Relaxed structures: ZrTiN

Films of ZrTiN with (001) faces were cut to different thicknesses. Each has the bulk's composition, and bare surfaces. Indices refer to the conventional cell of the ordered crystal (C2/m). The in-plane lattice was held at the bulk's, and all atoms relaxed.

ZrTiN (C2/m), relaxed in PBEsol:
{"group": "C2/m", "cell": {"a": 10.83, "b": 3.154, "c": 5.318, "beta": 112.02}, "sites": [["N", "4i", 0.2491, 0, 0.759], ["Ti", "4i", 0.1401, 0.5, 0.8327], ["Zr", "4i", 0.1212, 0, 0.3202]]}

The (001) surface of ZrTiN (C2/m), 4.9 Å film, relaxed in r2SCAN:
6
Lattice="3.1474 0 0 -1.5737 5.6679 0 0 0 16.1563" pbc="T T F"
Zr 1.574 2.838 6.749
N 0 1.323 6.817
Ti 0 5.633 7.191
Ti 0 1.528 8.965
N 1.574 0.169 9.339
Zr 1.574 4.323 9.407

The (001) surface of ZrTiN (C2/m), 4.9 Å film, relaxed in PBEsol:
6
Lattice="3.1539 0 0 -1.5769 5.4151 0 0 0 16.1563" pbc="T T F"
Zr 1.577 2.716 6.693
N 0 1.245 6.802
Ti 0 5.344 7.234
Ti 0 1.497 8.923
N 1.577 0.181 9.354
Zr 1.577 4.125 9.463

The (001) surface of ZrTiN (C2/m), 9.9 Å film, relaxed in r2SCAN:
12
Lattice="3.1474 0 0 -1.5737 5.6679 0 0 0 21.0863" pbc="T T F"
Zr 1.574 3.078 6.761
N 0 1.553 6.978
Ti 1.574 0.233 7.281
Ti 0 1.785 9.137
N 1.574 0.389 9.303
Zr 1.574 4.411 9.542
Zr 1.574 0.662 11.544
N 1.574 4.684 11.783
Ti 0 3.288 11.949
Ti 1.574 4.839 13.805
N 0 3.52 14.109
Zr 1.574 1.995 14.325

The (001) surface of ZrTiN (C2/m), 9.9 Å film, relaxed in PBEsol:
12
Lattice="3.1539 0 0 -1.5769 5.4151 0 0 0 21.0863" pbc="T T F"
Zr 1.577 2.813 6.671
N 0 1.34 6.901
Ti 1.577 0.044 7.293
Ti 0 1.652 9.02
N 1.577 0.297 9.3
Zr 1.577 4.147 9.603
Zr 1.577 0.7 11.484
N 1.577 4.55 11.787
Ti 0 3.195 12.066
Ti 1.577 4.803 13.794
N 0 3.506 14.185
Zr 1.577 2.033 14.415

The (001) surface of ZrTiN (C2/m), 14.8 Å film, relaxed in r2SCAN:
18
Lattice="3.1474 0 0 -1.5737 5.6679 0 0 0 26.0162" pbc="T T F"
Zr 1.574 3.249 6.806
N 0 1.719 7.012
Ti 1.574 0.397 7.323
Ti 0 1.955 9.155
N 1.574 0.56 9.347
Zr 1.574 4.587 9.607
Zr 1.574 0.868 11.562
N 1.574 4.89 11.862
Ti 0 3.543 12.075
Ti 1.574 5.11 13.941
N 0 3.763 14.154
Zr 1.574 2.117 14.454
Zr 0 4.067 16.409
N 1.574 2.425 16.669
Ti 0 1.03 16.861
Ti 1.574 2.588 18.693
N 0 1.266 19.005
Zr 0 5.404 19.21

The (001) surface of ZrTiN (C2/m), 14.8 Å film, relaxed in PBEsol:
18
Lattice="3.1539 0 0 -1.5769 5.4151 0 0 0 26.0162" pbc="T T F"
Zr 1.577 2.831 6.682
N 0 1.352 6.897
Ti 1.577 0.06 7.297
Ti 0 1.673 9.004
N 1.577 0.315 9.304
Zr 1.577 4.172 9.633
Zr 1.577 0.769 11.467
N 1.577 4.616 11.826
Ti 0 3.297 12.157
Ti 1.577 4.97 13.86
N 0 3.651 14.19
Zr 1.577 2.083 14.549
Zr 0 4.095 16.383
N 1.577 2.537 16.712
Ti 0 1.179 17.013
Ti 1.577 2.793 18.719
N 0 1.5 19.119
Zr 1.577 0.021 19.334

The (001) surface of ZrTiN (C2/m), 19.7 Å film, relaxed in r2SCAN:
24
Lattice="3.1474 0 0 -1.5737 5.6679 0 0 0 30.9461" pbc="T T F"
Zr 1.574 3.419 6.85
N 0 1.889 7.056
Ti 1.574 0.567 7.367
Ti 0 2.122 9.202
N 1.574 0.727 9.389
Zr 1.574 4.751 9.647
Zr 1.574 1.033 11.605
N 1.574 5.051 11.897
Ti 0 3.698 12.113
Ti 1.574 5.275 13.953
N 0 3.932 14.195
Zr 1.574 2.292 14.516
Zr 0 4.273 16.43
N 1.574 2.634 16.751
Ti 0 1.29 16.993
Ti 1.574 2.868 18.834
N 0 1.514 19.049
Zr 0 5.533 19.342
Zr 0 1.815 21.299
N 1.574 0.17 21.557
Ti 1.574 4.444 21.744
Ti 1.574 0.331 23.579
N 1.574 4.676 23.891
Zr 0 3.147 24.096

The (001) surface of ZrTiN (C2/m), 19.7 Å film, relaxed in PBEsol:
24
Lattice="3.1539 0 0 -1.5769 5.4151 0 0 0 30.9461" pbc="T T F"
Zr 1.577 2.841 6.685
N 0 1.363 6.898
Ti 1.577 0.071 7.3
Ti 0 1.684 9.005
N 1.577 0.326 9.306
Zr 1.577 4.182 9.636
Zr 1.577 0.786 11.467
N 1.577 4.63 11.824
Ti 0 3.307 12.163
Ti 1.577 4.995 13.844
N 0 3.671 14.192
Zr 1.577 2.111 14.581
Zr 0 4.162 16.365
N 1.577 2.602 16.754
Ti 0 1.278 17.102
Ti 1.577 2.965 18.783
N 0 1.642 19.122
Zr 1.577 0.072 19.479
Zr 0 2.09 21.31
N 1.577 0.532 21.64
Ti 1.577 4.589 21.941
Ti 1.577 0.787 23.646
N 1.577 4.909 24.048
Zr 0 3.432 24.262
